Relaxed structures: Sr2HfTiSe6

Hydrostatic pressure was applied to Sr2HfTiSe6. The atoms and the lattice relaxed at each pressure.

Sr2HfTiSe6 (P4mm), at 0.5 GPa, relaxed in r2SCAN (VASP):
{"group": "P4mm", "cell": {"a": 5.094, "c": 10.271}, "sites": [["Hf", "1a", 0, 0, 0.2177], ["Se", "1a", 0, 0, 0.486], ["Se", "1a", 0, 0, 0.9749], ["Se", "2c", 0, 0.5, 0.2393], ["Se", "2c", 0, 0.5, 0.7407], ["Sr", "1b", 0.5, 0.5, 0.0175], ["Sr", "1b", 0.5, 0.5, 0.5391], ["Ti", "1a", 0, 0, 0.7168]]}

Sr2HfTiSe6 (P4mm), at 0.5 GPa, relaxed in PBEsol (VASP):
{"group": "P4mm", "cell": {"a": 5.049, "c": 10.175}, "sites": [["Hf", "1a", 0, 0, 0.214], ["Se", "1a", 0, 0, 0.4822], ["Se", "1a", 0, 0, 0.9705], ["Se", "2c", 0, 0.5, 0.2398], ["Se", "2c", 0, 0.5, 0.7413], ["Sr", "1b", 0.5, 0.5, 0.0245], ["Sr", "1b", 0.5, 0.5, 0.5455], ["Ti", "1a", 0, 0, 0.7132]]}

Sr2HfTiSe6 (P4mm), at 1 GPa, relaxed in r2SCAN (VASP):
{"group": "P4mm", "cell": {"a": 5.08, "c": 10.224}, "sites": [["Hf", "1a", 0, 0, 0.2188], ["Se", "1a", 0, 0, 0.4866], ["Se", "1a", 0, 0, 0.9754], ["Se", "2c", 0, 0.5, 0.2409], ["Se", "2c", 0, 0.5, 0.7416], ["Sr", "1b", 0.5, 0.5, 0.0129], ["Sr", "1b", 0.5, 0.5, 0.5354], ["Ti", "1a", 0, 0, 0.7179]]}

Sr2HfTiSe6 (P4mm), at 1 GPa, relaxed in PBEsol (VASP):
{"group": "P4mm", "cell": {"a": 5.034, "c": 10.136}, "sites": [["Hf", "1a", 0, 0, 0.2142], ["Se", "1a", 0, 0, 0.4823], ["Se", "1a", 0, 0, 0.9705], ["Se", "2c", 0, 0.5, 0.2414], ["Se", "2c", 0, 0.5, 0.7422], ["Sr", "1b", 0.5, 0.5, 0.0214], ["Sr", "1b", 0.5, 0.5, 0.5429], ["Ti", "1a", 0, 0, 0.7135]]}

Sr2HfTiSe6 (P4mm), at 1.5 GPa, relaxed in r2SCAN (VASP):
{"group": "P4mm", "cell": {"a": 5.066, "c": 10.182}, "sites": [["Hf", "1a", 0, 0, 0.22], ["Se", "1a", 0, 0, 0.4876], ["Se", "1a", 0, 0, 0.9762], ["Se", "2c", 0, 0.5, 0.2434], ["Se", "2c", 0, 0.5, 0.743], ["Sr", "1b", 0.5, 0.5, 0.0063], ["Sr", "1b", 0.5, 0.5, 0.5302], ["Ti", "1a", 0, 0, 0.719]]}

Sr2HfTiSe6 (P4mm), at 1.5 GPa, relaxed in PBEsol (VASP):
{"group": "P4mm", "cell": {"a": 5.02, "c": 10.101}, "sites": [["Hf", "1a", 0, 0, 0.2146], ["Se", "1a", 0, 0, 0.4826], ["Se", "1a", 0, 0, 0.9707], ["Se", "2c", 0, 0.5, 0.2429], ["Se", "2c", 0, 0.5, 0.743], ["Sr", "1b", 0.5, 0.5, 0.0183], ["Sr", "1b", 0.5, 0.5, 0.5403], ["Ti", "1a", 0, 0, 0.7139]]}
